Relaxed structures: AgAlTe2

In AgAlTe2, one Al atom in 7 was replaced by Sn or Pb. All runs used one cell of 28 atoms, in which the atoms and the lattice relaxed.

Sn substituting for Al in AgAlTe2 (R3m), 1 in 7, relaxed in PBE (VASP):
{"group": "R3", "cell": {"a": 12.044, "c": 21.827}, "sites": [["Ag", "3a", 0, 0, 0.4952], ["Ag", "9b", 0.0468, 0.2359, 0.1574], ["Ag", "9b", 0.139, 0.7147, 0.4919], ["Al", "9b", 0.0451, 0.2312, 0.6771], ["Al", "9b", 0.1378, 0.6993, 0.0076], ["Sn", "3a", 0, 0, 0.9908], ["Te", "3a", 0, 0, 0.1224], ["Te", "3a", 0, 0, 0.6284], ["Te", "9b", 0.0368, 0.235, 0.2932], ["Te", "9b", 0.0467, 0.2362, 0.7949], ["Te", "9b", 0.1101, 0.7242, 0.6241], ["Te", "9b", 0.1463, 0.7162, 0.1248]]}

Pb substituting for Al in AgAlTe2 (R3m), 1 in 7, relaxed in PBE (VASP):
{"group": "R3", "cell": {"a": 12.045, "c": 21.911}, "sites": [["Ag", "3a", 0, 0, 0.5046], ["Ag", "9b", 0.0489, 0.8061, 0.1761], ["Ag", "9b", 0.1433, 0.4291, 0.5081], ["Al", "9b", 0.033, 0.8044, 0.6593], ["Al", "9b", 0.1476, 0.4353, 0.9896], ["Pb", "3a", 0, 0, 0.007], ["Te", "3a", 0, 0, 0.3716], ["Te", "3a", 0, 0, 0.8722], ["Te", "9b", 0.0497, 0.8133, 0.5425], ["Te", "9b", 0.0502, 0.6087, 0.7106], ["Te", "9b", 0.1345, 0.4308, 0.3731], ["Te", "9b", 0.144, 0.4298, 0.8722]]}
